Relaxed structures: NaInCl4

Hydrostatic pressure was applied to NaInCl4. The atoms and the lattice relaxed at each pressure.

NaInCl4 (R-3m), at 1.5 GPa, relaxed in PBEsol (VASP):
{"group": "R-3m", "cell": {"a": 4.84, "c": 20.118}, "sites": [["Cl", "6c", 0, 0, 0.1413], ["Cl", "6c", 0, 0, 0.3807], ["In", "3b", 0, 0, 0.5], ["Na", "3a", 0, 0, 0]]}

NaInCl4 (R-3m), at 3 GPa, relaxed in PBEsol (VASP):
{"group": "R-3m", "cell": {"a": 4.804, "c": 19.733}, "sites": [["Cl", "6c", 0, 0, 0.1414], ["Cl", "6c", 0, 0, 0.3789], ["In", "3b", 0, 0, 0.5], ["Na", "3a", 0, 0, 0]]}

NaInCl4 (R-3m), at 4.5 GPa, relaxed in PBEsol (VASP):
{"group": "R-3m", "cell": {"a": 4.777, "c": 19.364}, "sites": [["Cl", "6c", 0, 0, 0.1419], ["Cl", "6c", 0, 0, 0.3772], ["In", "3b", 0, 0, 0.5], ["Na", "3a", 0, 0, 0]]}
